Relaxed structures: CdO2

In CdO2, one O atom in 16 was replaced by N or F. All runs used one cell of 24 atoms, in which the atoms and the lattice relaxed.

CdO2 (Pa-3), relaxed in PBEsol (GPAW):
{"group": "Pa-3", "cell": {"a": 5.296}, "sites": [["Cd", "4b", 0, 0, 0.5], ["O", "8c", 0.0806, 0.0806, 0.0806]]}

CdO2 (Pa-3), relaxed in GAM (VASP):
{"group": "Pa-3", "cell": {"a": 5.441}, "sites": [["Cd", "4b", 0, 0, 0.5], ["O", "8c", 0.0784, 0.0784, 0.0784]]}

N substituting for O in CdO2 (Pa-3), 1 in 16, spin-polarized, relaxed in r2SCAN (VASP):
{"group": "R3", "cell": {"a": 7.522, "c": 18.57}, "sites": [["Cd", "3a", 0, 0, 0.4998], ["Cd", "3a", 0, 0, 0.9997], ["Cd", "9b", 0.1676, 0.8316, 0.3336], ["Cd", "9b", 0.1693, 0.8306, 0.8334], ["N", "3a", 0, 0, 0.2114], ["O", "3a", 0, 0, 0.2863], ["O", "3a", 0, 0, 0.7124], ["O", "3a", 0, 0, 0.793], ["O", "9b", 0.0513, 0.4446, 0.7351], ["O", "9b", 0.0552, 0.4471, 0.2374], ["O", "9b", 0.1114, 0.7252, 0.5975], ["O", "9b", 0.1135, 0.7242, 0.0954]]}

N substituting for O in CdO2 (Pa-3), 1 in 16, spin-polarized, relaxed in PBEsol (GPAW):
{"group": "R3", "cell": {"a": 7.461, "c": 18.484}, "sites": [["Cd", "3a", 0, 0, 0.4998], ["Cd", "3a", 0, 0, 0.9997], ["Cd", "9b", 0.1676, 0.8317, 0.3335], ["Cd", "9b", 0.1702, 0.8293, 0.8337], ["N", "3a", 0, 0, 0.2107], ["O", "3a", 0, 0, 0.2857], ["O", "3a", 0, 0, 0.7134], ["O", "3a", 0, 0, 0.7932], ["O", "9b", 0.0507, 0.4446, 0.7351], ["O", "9b", 0.0552, 0.4475, 0.2377], ["O", "9b", 0.1115, 0.7258, 0.5975], ["O", "9b", 0.114, 0.7244, 0.0949]]}

N substituting for O in CdO2 (Pa-3), 1 in 16, spin-polarized, relaxed in GAM (VASP):
{"group": "R3", "cell": {"a": 7.7, "c": 18.949}, "sites": [["Cd", "3a", 0, 0, 0.4998], ["Cd", "3a", 0, 0, 0.9995], ["Cd", "9b", 0.1685, 0.8307, 0.3342], ["Cd", "9b", 0.1688, 0.8311, 0.8333], ["N", "3a", 0, 0, 0.2128], ["O", "3a", 0, 0, 0.2842], ["O", "3a", 0, 0, 0.7135], ["O", "3a", 0, 0, 0.7914], ["O", "9b", 0.0492, 0.4466, 0.7352], ["O", "9b", 0.054, 0.4493, 0.2381], ["O", "9b", 0.1132, 0.7297, 0.5974], ["O", "9b", 0.1159, 0.7279, 0.0947]]}

F substituting for O in CdO2 (Pa-3), 1 in 16, relaxed in r2SCAN (VASP):
{"group": "R3", "cell": {"a": 7.527, "c": 18.671}, "sites": [["Cd", "3a", 0, 0, 0.0053], ["Cd", "3a", 0, 0, 0.497], ["Cd", "9b", 0.0046, 0.4991, 0.5016], ["Cd", "9b", 0.0111, 0.5093, 0.9997], ["F", "3a", 0, 0, 0.1742], ["O", "3a", 0, 0, 0.3124], ["O", "3a", 0, 0, 0.7068], ["O", "3a", 0, 0, 0.7864], ["O", "9b", 0.0508, 0.4431, 0.738], ["O", "9b", 0.0545, 0.4474, 0.2364], ["O", "9b", 0.1099, 0.7315, 0.1004], ["O", "9b", 0.1181, 0.7264, 0.5965]]}

F substituting for O in CdO2 (Pa-3), 1 in 16, relaxed in PBEsol (GPAW):
{"group": "R3", "cell": {"a": 7.475, "c": 18.563}, "sites": [["Cd", "3a", 0, 0, 0.0043], ["Cd", "3a", 0, 0, 0.4961], ["Cd", "9b", 0.005, 0.4993, 0.5013], ["Cd", "9b", 0.0115, 0.5084, 0.9996], ["F", "3a", 0, 0, 0.1769], ["O", "3a", 0, 0, 0.3153], ["O", "3a", 0, 0, 0.7065], ["O", "3a", 0, 0, 0.7856], ["O", "9b", 0.0529, 0.4455, 0.7383], ["O", "9b", 0.0539, 0.4475, 0.2361], ["O", "9b", 0.1094, 0.7321, 0.1004], ["O", "9b", 0.1174, 0.7268, 0.5961]]}

F substituting for O in CdO2 (Pa-3), 1 in 16, relaxed in GAM (VASP):
{"group": "R3", "cell": {"a": 7.688, "c": 19.182}, "sites": [["Cd", "3a", 0, 0, 0.0027], ["Cd", "3a", 0, 0, 0.4974], ["Cd", "9b", 0.0035, 0.4997, 0.5003], ["Cd", "9b", 0.011, 0.507, 0.9996], ["F", "3a", 0, 0, 0.1805], ["O", "3a", 0, 0, 0.3166], ["O", "3a", 0, 0, 0.7088], ["O", "3a", 0, 0, 0.7853], ["O", "9b", 0.0509, 0.4479, 0.2362], ["O", "9b", 0.0534, 0.4489, 0.7388], ["O", "9b", 0.1126, 0.7359, 0.0996], ["O", "9b", 0.1178, 0.7293, 0.5951]]}
